Relaxed structures: Co5NiAl6

In Co5NiAl6, every Al atom was replaced by In or Sn. Each began in the structure of Co5NiAl6, and the atoms and the lattice relaxed within its symmetry.

Co5NiAl6 (Cmmm), relaxed in r2SCAN (VASP):
{"group": "Cmmm", "cell": {"a": 4.003, "b": 12.01, "c": 5.651}, "sites": [["Al", "4l", 0, 0.5, 0.2484], ["Al", "8n", 0, 0.1676, 0.2496], ["Co", "2a", 0, 0, 0], ["Co", "4i", 0, 0.3342, 0], ["Co", "4j", 0, 0.3338, 0.5], ["Ni", "2d", 0, 0, 0.5]]}

Co5NiAl6 (Cmmm), relaxed in PBEsol (VASP):
{"group": "Cmmm", "cell": {"a": 4.006, "b": 12.018, "c": 5.651}, "sites": [["Al", "4l", 0, 0.5, 0.2483], ["Al", "8n", 0, 0.1677, 0.2493], ["Co", "2a", 0, 0, 0], ["Co", "4i", 0, 0.3343, 0], ["Co", "4j", 0, 0.3339, 0.5], ["Ni", "2d", 0, 0, 0.5]]}

Co5NiIn6 (Cmmm), spin-polarized, relaxed in PBEsol (VASP):
{"group": "Cmmm", "cell": {"a": 4.351, "b": 13.057, "c": 6.182}, "sites": [["Co", "2a", 0, 0, 0], ["Co", "4i", 0, 0.3349, 0], ["Co", "4j", 0, 0.3337, 0.5], ["In", "4l", 0, 0.5, 0.2491], ["In", "8n", 0, 0.1674, 0.2489], ["Ni", "2d", 0, 0, 0.5]]}

Co5NiSn6 (Cmmm), spin-polarized, unstable to distortion according to a learned potential, relaxed in PBEsol (VASP):
{"group": "Cmmm", "cell": {"a": 4.381, "b": 13.237, "c": 6.204}, "sites": [["Co", "2a", 0, 0, 0], ["Co", "4i", 0, 0.3348, 0], ["Co", "4j", 0, 0.3301, 0.5], ["Ni", "2d", 0, 0, 0.5], ["Sn", "4l", 0, 0.5, 0.2514], ["Sn", "8n", 0, 0.1668, 0.2495]]}

Co5NiSn6 (Cmmm), held on the lattice of Co5NiAl6, relaxed in r2SCAN (VASP):
{"group": "Cmmm", "cell": {"a": 4.003, "b": 12.01, "c": 5.651}, "sites": [["Co", "2a", 0, 0, 0], ["Co", "4i", 0, 0.3343, 0], ["Co", "4j", 0, 0.3323, 0.5], ["Ni", "2d", 0, 0, 0.5], ["Sn", "4l", 0, 0.5, 0.2504], ["Sn", "8n", 0, 0.1669, 0.2493]]}

Co5NiSn6 (Cmmm), held on the lattice of Co5NiAl6, relaxed in PBEsol (VASP):
{"group": "Cmmm", "cell": {"a": 4.006, "b": 12.018, "c": 5.651}, "sites": [["Co", "2a", 0, 0, 0], ["Co", "4i", 0, 0.3345, 0], ["Co", "4j", 0, 0.3324, 0.5], ["Ni", "2d", 0, 0, 0.5], ["Sn", "4l", 0, 0.5, 0.2505], ["Sn", "8n", 0, 0.167, 0.2492]]}
